Crystal record: Zr2PbO2 (I4/mmm)

The starting structure is a calculated one from the Alexandria database (agm002938428).

Method
We optimised the atoms and lattice with plane-wave r2SCAN in our DFT code, keeping the symmetry. For comparison we relaxed it with PBEsol (our DFT code), the machine-learned potential MACE-MPA-0 and the hybrid HSE06 (our DFT code).

Computing times, on virtual CPUs of a shared AMD EPYC server
Method | k-points | One run
r2SCAN (our DFT code) | 10×10×10 | 35 s on 1 CPU
r2SCAN (VASP) | 10×10×10 | not given
PBEsol (our DFT code) | 10×10×10 | 24 s on 1 CPU
MS0 (VASP) | 10×10×10 | not given
r2SCAN+rVV10 (our DFT code) | 10×10×10 | 19 s on 1 CPU
HSE06 (our DFT code) | 10×10×10 | 24 s on 8 CPUs
HSEsol (our DFT code) | 10×10×10 | 22 s on 8 CPUs
MACE-MPA-0 | n/a | under 1 s on 1 CPU
One run is the wall time to compute the 5-atom cell from scratch, at fixed geometry with those k-points, plus any analysis of its bands, orbitals and charges, which differs between methods.

HSE06 tends to make a metal's bands too wide and its moments too large, so a GGA is often nearer to measurement. The density of states is a broadened average over interpolated bands, and can be 20% or more from the value at the Fermi level itself. The k-mesh alone can make changes of about 3% in the density of states, so its trend here is hardly resolved.

Properties
Property | r2SCAN | PBEsol | MACE-MPA-0 | HSE06
Formation energy (eV/atom) | −2.287 | −2.151 | −2.116 | −2.164
Bulk modulus (GPa) | n/a | 133 | 100 | n/a
Density of states within 0.4 eV of E_F (states/eV per atom) | 0.43 | 0.46 | n/a | 0.36
Shear modulus (GPa) | n/a | 45 | 31 | n/a

Stability
At 0 K, PBEsol finds no imaginary vibration at the zone centre, though HSE06 finds it unstable against strain.

Structure
{"space_group": "I4/mmm (No. 139)", "abc_angstrom": [3.691, 3.691, 11.97], "angles": [90, 90, 90], "sites": [["O", "4d", 0, 0.5, 0.25], ["Zr", "4e", 0, 0, 0.346], ["Pb", "2a", 0, 0, 0]]}